HfTi2Nb3CN5 (Cm)

HfTi2Nb3CN5 was modelled from HfTi2Nb3N6 (C2/m; itself made from NbN by substitution) by replacing 16.7% of the N by C in an ordered pattern.

How was it computed?
The geometry is from PBEsol (420 eV cutoff) under symmetry constraints. Values from the machine-learned potential MACE-MPA-0 follow a separate relaxation.

Computing times, on virtual CPUs of a shared Intel Xeon (Granite Rapids) server
Method | k-points | One run
PBEsol | 10×5×10 | 2.7 min on 2 CPUs
MACE-MPA-0 | n/a | under 1 s on 1 CPU
One run is the wall time to compute the 12-atom cell from scratch, at fixed geometry with those k-points, plus any analysis of its bands, orbitals and charges, which differs between methods.

The density of states is a broadened average over interpolated bands, and can be 20% or more from the value at the Fermi level itself. The formation energy's elemental references include diamond-cubic C.

Where are the atoms?
The crystal is monoclinic, Cm (No. 8), with a = 13.451 Å, b = 3.085 Å, c = 6.182 Å, β = 103.2°. Its sites are C 2a (0.3341, 0, 0.405); N 2a (0.0030, 0, 0.754), 2a (0.6664, 0, 0.595), 2a (0.6688, 0, 0.078), 2a (0.3308, 0, 0.921), 2a (0.9978, 0, 0.248); Ti 2a (0.1702, 0, 0.833), 2a (0.8287, 0, 0.169); Nb 2a (0.4965, 0, 0.500), 2a (0.8312, 0, 0.655), 2a (0.1726, 0, 0.341); Hf 2a (0.4998, 0, 0.001).

What is known of its stability?
At 0 K, MACE-MPA-0 finds no imaginary vibration in a supercell of 24 atoms.

What does the calculation predict?
Property | PBEsol | MACE-MPA-0
Formation energy (eV/atom) | −1.445 | −1.314
Volume per atom (Å³) | 10.40 | 10.74
Bulk modulus (GPa) | n/a | 261
Density of states within 0.4 eV of E_F (states/eV per atom) | 0.40 | n/a

It has no band gap in PBEsol, and the states at the Fermi level are mainly Nb d and Ti d.